Computed properties of TaWMo4Ag2 (C2/m)

TaWMo4Ag2 was modelled from NbMo2Ag (P2/m; itself made from Mo by substitution) by replacing Nb by W, then replacing 50% of the W by Ta in an ordered pattern.

Structure relaxed by r2SCAN in the program VASP. Also run on that structure: LDA (GPAW). Relaxed separately: PBEsol (VASP) and the machine-learned potential PET-OMAD-S.

Computing times, on virtual CPUs of a shared Intel Xeon server
Method | k-points | One run
r2SCAN (VASP) | 9×9×7 | not given
r2SCAN (GPAW) | 9×9×7 | 10 min on 8 CPUs
PBEsol (VASP) | 9×9×7 | not given
LDA (GPAW) | 9×9×7 | 4.2 min on 8 CPUs
LAK (VASP) | 9×9×7 | not given
PET-OMAD-S | n/a | under 1 s on 1 CPU
One run is the wall time to compute the 8-atom cell from scratch, at fixed geometry with those k-points, plus any analysis of its bands, orbitals and charges, which differs between methods.

A machine-learned potential finds that this structure, once disturbed, distorts and gains at least 6 meV per atom. The density of states is a broadened average over interpolated bands, and can be 20% or more from the value at the Fermi level itself.

The crystal is monoclinic (C2/m). Its primitive cell in JSON:
{"lattice_angstrom": [[-2.6803, 4.5313, 0.0676], [-2.6803, -4.5313, 0.0676], [1.6508, 0.0, 5.3682]], "species": ["Ta", "W", "Mo", "Mo", "Mo", "Mo", "Ag", "Ag"], "fractional": [[0.0, 0.0, 0.5], [0.5, 0.5, 0.5], [0.0105, 0.5055, 0.2663], [0.5055, 0.0105, 0.2663], [0.4945, 0.9895, 0.7337], [0.9895, 0.4945, 0.7337], [0.0, 0.0, 0.0], [0.5, 0.5, 0.0]]}

Formation energy (eV/atom): r2SCAN gives 0.376, PBEsol gives 0.341, PET-OMAD-S gives 0.324
Volume per atom (Å³): r2SCAN gives 16.43, PBEsol gives 16.03, PET-OMAD-S gives 15.92
Bulk modulus (GPa): PET-OMAD-S gives 212
Density of states within 0.4 eV of E_F (states/eV per atom): r2SCAN gives 0.72, PBEsol gives 0.77, LDA gives 0.79

It has no band gap in r2SCAN.

At 0 K, PET-OMAD-S finds it unstable, with imaginary vibration in a supercell of 64 atoms (down to 34i cm⁻¹). In r2SCAN it is unstable against its elements.